Relaxed structures: Ba3SrAs

In Ba3SrAs, one Ba atom in 21 was replaced by K, Rb or La. All runs used one cell of 35 atoms, in which the atoms and the lattice relaxed.

Ba3SrAs (R-3m), relaxed in r2SCAN:
{"group": "R-3m", "cell": {"a": 9.264, "c": 11.305}, "sites": [["As", "3b", 0, 0, 0.5], ["Ba", "9e", 0, 0.5, 0], ["Sr", "3a", 0, 0, 0]]}

Ba3SrAs (R-3m), relaxed in PBEsol:
{"group": "R-3m", "cell": {"a": 9.09, "c": 11.083}, "sites": [["As", "3b", 0, 0, 0.5], ["Ba", "9e", 0, 0.5, 0], ["Sr", "3a", 0, 0, 0]]}

K substituting for Ba in Ba3SrAs (R-3m), 1 in 21, relaxed in r2SCAN:
35
Lattice="6.5448 -6.5162 -6.5181 -6.5738 0.0044 -13.0696 0.0102 13.0689 -6.5443" pbc="T T T"
Ba -0.004 3.264 -22.885
Sr -0.023 0.048 -19.625
Ba -3.281 3.283 -19.6
Sr -0.01 6.522 -19.57
Ba -3.261 9.812 -19.628
K -0.021 -3.249 -16.325
Ba -3.275 -0.006 -16.335
Ba 3.215 0 -16.312
As -3.301 3.275 -16.33
Ba -0.029 3.306 -16.31
As 3.238 3.282 -16.329
Ba -3.289 6.543 -16.338
Ba 3.26 6.552 -16.324
As -3.276 9.811 -16.347
Ba -0.002 9.808 -16.292
Ba 3.24 -3.242 -13.072
Ba 3.271 3.283 -13.063
Ba -3.297 9.803 -13.077
Sr -0.046 0.06 -13.001
Ba -3.316 3.274 -13.049
Sr -0.019 6.533 -13.025
As 3.266 -3.252 -9.79
Ba -3.312 0.023 -9.797
Ba 3.281 0.014 -9.801
As -3.178 3.269 -9.803
Ba 0.024 3.285 -9.777
As 3.304 3.284 -9.796
Ba 3.327 6.566 -9.813
Ba -0.028 9.797 -9.83
As 3.175 9.813 -9.804
Sr 0.015 6.549 -6.582
Sr 0.043 13.022 -6.606
Ba 3.291 -3.262 -6.509
Sr -0.007 0.006 -6.531
Ba -0.001 3.274 -3.315

K substituting for Ba in Ba3SrAs (R-3m), 1 in 21, relaxed in PBEsol:
35
Lattice="6.4196 -6.3957 -6.3985 -6.4441 0.0044 -12.826 0.0107 12.8263 -6.4228" pbc="T T T"
Ba 0.002 3.203 -22.469
Sr -0.019 0.065 -19.276
Ba -3.183 9.627 -19.262
Ba -3.217 3.224 -19.235
Sr -0.005 6.382 -19.191
K -0.018 -3.189 -16.022
Ba -3.198 -0.005 -16.036
Ba 3.142 0.001 -16.008
As -3.236 3.212 -16.024
Ba -0.027 3.245 -15.999
As 3.178 3.218 -16.027
Ba -3.222 6.422 -16.035
Ba 3.2 6.428 -16.02
As -3.209 9.631 -16.045
Ba 0.002 9.623 -15.98
Ba 3.169 -3.179 -12.828
Ba -3.261 3.217 -12.807
Ba 3.21 3.222 -12.821
Sr -0.017 6.407 -12.776
Ba -3.227 9.62 -12.834
Sr -0.051 0.073 -12.739
Ba -0.023 9.612 -9.655
As 3.204 -3.192 -9.609
Ba -3.257 0.022 -9.611
Ba 3.219 0.015 -9.621
As -3.115 3.208 -9.621
Ba 0.023 3.227 -9.588
As 3.241 3.225 -9.614
Ba 3.278 6.443 -9.634
As 3.115 9.631 -9.622
Sr 0.017 6.432 -6.467
Sr 0.051 12.766 -6.505
Ba 3.24 -3.204 -6.391
Sr -0.005 0.006 -6.41
Ba -0.002 3.216 -3.263

Rb substituting for Ba in Ba3SrAs (R-3m), 1 in 21, relaxed in r2SCAN:
35
Lattice="6.5847 -6.5127 -6.513 -6.6168 0.005 -13.0635 0.0079 13.0613 -6.5407" pbc="T T T"
Ba 0.008 3.278 -22.874
Sr -0.026 0.07 -19.632
Ba -3.305 3.284 -19.586
Ba -3.303 9.809 -19.619
Sr -0.014 6.496 -19.54
Rb -0.024 -3.247 -16.316
Ba -3.324 -0.006 -16.33
Ba 3.249 -0.004 -16.305
As -3.336 3.273 -16.318
Ba -0.049 3.289 -16.299
As 3.215 3.277 -16.32
Ba -3.313 6.54 -16.33
Ba 3.267 6.548 -16.321
As -3.289 9.807 -16.341
Ba -0.002 9.801 -16.294
Ba 3.286 -3.238 -13.063
Ba 3.288 3.281 -13.054
Ba -3.32 9.795 -13.074
Sr -0.043 0.081 -12.972
Ba -3.322 3.271 -13.04
Sr -0.024 6.521 -13.03
As 3.284 -3.25 -9.784
Ba -3.309 0.024 -9.789
Ba 3.309 0.014 -9.788
As -3.104 3.265 -9.799
Ba 0.075 3.292 -9.764
As 3.361 3.284 -9.789
Ba 3.328 6.566 -9.804
Ba -0.083 9.782 -9.832
As 3.095 9.809 -9.798
Sr 0.015 6.553 -6.566
Sr 0.035 12.994 -6.624
Ba 3.283 -3.262 -6.505
Sr -0.008 0.007 -6.528
Ba -0.006 3.273 -3.302

Rb substituting for Ba in Ba3SrAs (R-3m), 1 in 21, relaxed in PBEsol:
35
Lattice="6.4582 -6.3912 -6.3933 -6.487 0.0033 -12.8192 0.0098 12.8169 -6.4179" pbc="T T T"
Ba 0.019 3.218 -22.457
Sr -0.024 0.086 -19.28
Ba -3.223 9.619 -19.254
Ba -3.241 3.224 -19.22
Sr -0.008 6.355 -19.162
Rb -0.021 -3.188 -16.012
Ba -3.247 -0.007 -16.029
Ba 3.172 -0.005 -15.997
As -3.275 3.208 -16.011
Ba -0.052 3.223 -15.985
As 3.148 3.213 -16.018
Ba -3.245 6.416 -16.025
Ba 3.202 6.422 -16.012
As -3.216 9.624 -16.038
Ba 0.004 9.614 -15.981
Ba 3.214 -3.178 -12.82
Ba -3.267 3.213 -12.796
Ba 3.227 3.219 -12.812
Sr -0.023 6.393 -12.778
Ba -3.25 9.608 -12.829
Sr -0.048 0.087 -12.711
Ba -0.084 9.597 -9.657
As 3.222 -3.19 -9.603
Ba -3.253 0.022 -9.603
Ba 3.252 0.016 -9.612
As -3.037 3.203 -9.616
Ba 0.08 3.232 -9.574
As 3.307 3.225 -9.606
Ba 3.282 6.443 -9.627
As 3.033 9.626 -9.614
Sr 0.019 6.436 -6.452
Sr 0.044 12.741 -6.519
Ba 3.23 -3.202 -6.386
Sr -0.007 0.006 -6.406
Ba -0.008 3.214 -3.249

La substituting for Ba in Ba3SrAs (R-3m), 1 in 21, relaxed in r2SCAN:
35
Lattice="6.4505 -6.5191 -6.5222 -6.4808 0.0072 -13.0816 0.0134 13.084 -6.5546" pbc="T T T"
Ba -0.054 3.245 -22.863
Sr -0.017 6.686 -19.739
Ba -3.238 3.28 -19.623
Ba -3.22 9.841 -19.615
Sr -0.028 -6.411 -19.49
Sr -0.013 -0.097 -19.494
As -3.22 3.282 -16.351
Ba 0.023 3.344 -16.37
Ba -3.24 6.554 -16.356
As -3.26 9.826 -16.36
As -2.971 -3.253 -16.337
La -0.022 -3.247 -16.339
Ba -3.21 0.029 -16.334
Ba 3.2 0.038 -16.34
As 3.3 3.292 -16.345
Ba 3.246 6.566 -16.339
Ba -0.011 9.827 -16.334
Sr -0.016 -0.084 -13.188
Ba 3.174 -3.252 -13.061
Ba -3.261 3.268 -13.096
Ba 3.225 3.291 -13.076
Ba -3.243 9.828 -13.088
Sr -0.005 6.578 -13.049
As 3.219 -3.251 -9.799
Ba -3.284 -0.005 -9.823
Ba 3.205 0.016 -9.813
Ba -0.087 3.249 -9.836
As -3.523 3.277 -9.819
As 3.151 3.29 -9.807
Ba 3.251 6.544 -9.812
Ba 0.087 9.852 -9.794
Sr 0.005 6.524 -6.581
Ba 3.263 -3.25 -6.536
Sr -0.007 0.009 -6.537
Ba 0.011 3.274 -3.295

La substituting for Ba in Ba3SrAs (R-3m), 1 in 21, relaxed in PBEsol:
35
Lattice="6.3294 -6.3906 -6.3934 -6.3632 0.0078 -12.8283 0.0138 12.8305 -6.4289" pbc="T T T"
Ba -0.064 3.18 -22.412
Sr -0.022 6.567 -19.363
Ba -3.18 3.215 -19.241
Ba -3.167 9.658 -19.238
Sr -0.042 -6.278 -19.098
Sr -0.013 -0.101 -19.108
Ba 0.028 3.286 -16.06
As -2.924 -3.19 -16.02
La -0.025 -3.182 -16.021
Ba -3.153 0.026 -16.014
Ba 3.147 0.036 -16.025
As -3.158 3.221 -16.035
As 3.248 3.23 -16.027
Ba -3.182 6.428 -16.039
Ba 3.187 6.441 -16.022
As -3.207 9.636 -16.043
Ba -0.015 9.638 -16.025
Sr -0.007 -0.087 -12.944
Ba 3.115 -3.19 -12.809
Ba -3.198 3.199 -12.84
Ba 3.164 3.229 -12.821
Sr -0.006 6.454 -12.803
Ba -3.185 9.642 -12.837
As 3.157 -3.186 -9.607
Ba -3.225 0 -9.635
Ba 3.14 0.017 -9.621
As -3.455 3.217 -9.629
Ba -0.096 3.183 -9.649
As 3.08 3.229 -9.615
Ba 3.181 6.422 -9.618
Ba 0.095 9.666 -9.6
Ba 3.199 -3.182 -6.405
Sr -0.008 0.009 -6.41
Sr 0.004 6.395 -6.447
Ba 0.013 3.211 -3.225
